Crystal record: FePt6Au (P4/mmm)

This crystal was derived from FePt6Pd (P4/mmm) by replacing Pd by Au.

We optimised the atoms and lattice with plane-wave PBEsol in VASP, keeping the symmetry. We then ran SCAN (GPAW) on the result. For comparison we relaxed it with the machine-learned potential MACE-MPA-0.

Computing times, on virtual CPUs of a shared Intel Xeon server
Method | k-points | One run
PBEsol (VASP) | 9×9×5 | not given
r2SCAN-L (VASP) | 9×9×5 | not given
SCAN (GPAW) | 9×9×5 | 5 min on 8 CPUs
MACE-MPA-0 | n/a | under 1 s on 1 CPU
PBEsol+DMFT (w2dynamics) | 10×10×6 | not given
One run is the wall time to compute the 8-atom cell from scratch, at fixed geometry with those k-points, plus any analysis of its bands, orbitals and charges, which differs between methods. DMFT's k-points and times are for primitive cells, which can have fewer atoms, and one run covers its bands and all the iterations of its loop.

The anisotropy is the energy with the spins across an axis, as a mean over such directions, less that with them along it. Here that axis is the crystal's main axis of symmetry. It is the spin-orbit part alone, with no dipolar or shape energy, for a perfectly ordered crystal at 0 K, from the magnetic force theorem on a finer k-mesh than the one listed (in the first method, 17×17×8). In tests on 17 metals, PBEsol gave the measured sign for 16, but came within a factor of two for only 10. Bulk FePt6Au was computed with parallel spins. At its relaxed geometry under PBEsol, one antiparallel start ends about 90 meV per magnetic atom higher, and no other order was tried.

The crystal is tetragonal, P4/mmm (No. 123), with a = 3.899 Å, c = 7.831 Å. Its sites are Fe 1a (0, 0, 0); Au 1b (0, 0, 1/2); Pt 1c (1/2, 1/2, 0), 1d (1/2, 1/2, 1/2), 4i (0, 1/2, 0.238).

Formation energy (eV/atom): PBEsol gives −0.087, MACE-MPA-0 gives −0.092
Spin moment per atom (μB): PBEsol gives 0.54, SCAN gives 0.61
Volume per atom (Å³): PBEsol gives 14.88, MACE-MPA-0 gives 15.52
Magnetocrystalline anisotropy (positive for an easy axis), in meV/atom: PBEsol gives 0.224

It has no band gap in PBEsol, and the states at the Fermi level are mainly Pt d. With levels on about a quarter more k-points along each axis than its usual fine mesh, PBEsol gives a magnetocrystalline anisotropy (positive for an easy axis) of 0.199 meV/atom. Dynamical mean-field theory (PBEsol+DMFT in w2dynamics; U = 6.6 eV and J = 0.82 eV on Fe d) describes the paramagnet at 600 K. Such results depend on U and J. The paramagnet is a bad metal, in which d electrons of Fe scatter too strongly to form quasiparticles, so it has no mass enhancement. It has unscreened d moments of up to 2.9 μB.

At 0 K, MACE-MPA-0 finds no imaginary vibration in a supercell of 32 atoms.